Computed properties of Ba2SnTe3 (P-3m1)

The starting structure is a calculated one from the Open Quantum Materials Database.

How was it computed?
HSE06: hybrid DFT, gave the structure
r2SCAN: meta-GGA DFT, relaxed for itself
r2SCAN+SOC: meta-GGA DFT, at the HSE06 geometry
MACE-MPA-0: machine-learned potential, relaxed for itself

Computing times, on virtual CPUs of a shared AMD EPYC server
Method | k-points | One run
HSE06 | 6×6×2 | 49 s on 2 CPUs
r2SCAN | 6×6×2 | 24 s on 1 CPU
r2SCAN+SOC | 6×6×2 | 46 s on 2 CPUs
HISS+SOC | 3×3×1 | 72 s on 2 CPUs
MACE-MPA-0 | n/a | under 1 s on 1 CPU
One run is the wall time to compute the 6-atom cell from scratch, at fixed geometry with those k-points, plus any analysis of its bands, orbitals and charges, which differs between methods.

Where are the atoms?
Trigonal, P-3m1 (No. 164), with a = 4.827 Å, c = 11.857 Å
Sn 1a (0, 0, 0)
Te 1b (0, 0, 1/2), 2d (2/3, 1/3, 0.1465)
Ba 2d (1/3, 2/3, 0.3236)

Ba has 6 Te at 3.48 to 3.49 Å; Sn has 6 Te at 3.28 Å.

What does the calculation predict?
Property | Method and value
Band gap (eV) | HSE06 gives 1.91, r2SCAN gives 1.67, r2SCAN+SOC gives 1.50
Formation energy (eV/atom) | HSE06 gives −1.408, r2SCAN gives −1.450, MACE-MPA-0 gives −1.262
Volume per atom (Å³) | HSE06 gives 39.88, r2SCAN gives 40.22, MACE-MPA-0 gives 40.49
Bulk modulus (GPa) | MACE-MPA-0 gives 31
Harmonic-mean electron mass (m_e) | r2SCAN gives 0.289, r2SCAN+SOC gives 0.273
Shear modulus (GPa) | MACE-MPA-0 gives 18
Debye temperature from elasticity (K) | MACE-MPA-0 gives 179
Highest TO phonon at Γ (cm⁻¹) | MACE-MPA-0 gives 130

In HSE06 the gap is nearly direct.

What is known of its stability?
At 0 K, PBEsol in a DFT program finds no imaginary vibration at the zone centre, though MACE-MPA-0 finds a vibration that is very soft or unstable.